Relaxed structures: PtPd

Films of PtPd with (110) faces were cut to different thicknesses. Each has the bulk's composition, and bare surfaces. The in-plane lattice was held at the bulk's, and all atoms relaxed.

PtPd (I41/amd), relaxed in PBE (Quantum ESPRESSO):
{"group": "I4_1/amd", "origin": 2, "cell": {"a": 3.969, "c": 7.818}, "sites": [["Pd", "4a", 0, 0.25, 0.875], ["Pt", "4b", 0, 0.25, 0.375]]}

The (110) surface of PtPd (I41/amd), 5.6 Å film, relaxed in PBE (Quantum ESPRESSO):
8
Lattice="4.8123 0.0016 0 -1.5395 4.5594 0 0 0 17.2094" pbc="T T F"
Pd -0.77 2.28 6.531
Pt 2.406 0.001 6.633
Pt 0 0 7.798
Pd 1.636 2.28 7.837
Pd 2.406 0.001 9.372
Pt -0.77 2.28 9.411
Pt 1.636 2.28 10.576
Pd 0 0 10.679

The (110) surface of PtPd (I41/amd), 7.0 Å film, relaxed in PBE (Quantum ESPRESSO):
10
Lattice="4.8123 0.0016 0 -1.5395 4.5594 0 0 0 18.6126" pbc="T T F"
Pd -0.77 2.28 6.553
Pt 2.406 0.001 6.671
Pt 0 0 7.776
Pd 1.636 2.28 7.883
Pd 2.406 0.001 9.306
Pt -0.77 2.28 9.306
Pd 0 0 10.729
Pt 1.636 2.28 10.836
Pt 2.406 0.001 11.941
Pd -0.77 2.28 12.06

The (110) surface of PtPd (I41/amd), 8.4 Å film, relaxed in PBE (Quantum ESPRESSO):
12
Lattice="4.8123 0.0016 0 -1.5395 4.5594 0 0 0 20.0157" pbc="T T F"
Pd -0.77 2.28 6.507
Pt 2.406 0.001 6.66
Pt 0 0 7.776
Pd 1.636 2.28 7.881
Pt -0.77 2.28 9.288
Pd 2.406 0.001 9.364
Pd 0 0 10.652
Pt 1.636 2.28 10.728
Pd -0.77 2.28 12.134
Pt 2.406 0.001 12.24
Pt 0 0 13.356
Pd 1.636 2.28 13.509

The (110) surface of PtPd (I41/amd), 9.8 Å film, relaxed in PBE (Quantum ESPRESSO):
14
Lattice="4.8123 0.0016 0 -1.5395 4.5594 0 0 0 21.4189" pbc="T T F"
Pd -0.77 2.28 6.529
Pt 2.406 0.001 6.676
Pt 0 0 7.776
Pd 1.636 2.28 7.875
Pt -0.77 2.28 9.299
Pd 2.406 0.001 9.361
Pd 0 0 10.709
Pt 1.636 2.28 10.709
Pt 2.406 0.001 12.12
Pd -0.77 2.28 12.058
Pd 1.636 2.28 13.544
Pt 0 0 13.643
Pt -0.77 2.28 14.743
Pd 2.406 0.001 14.89
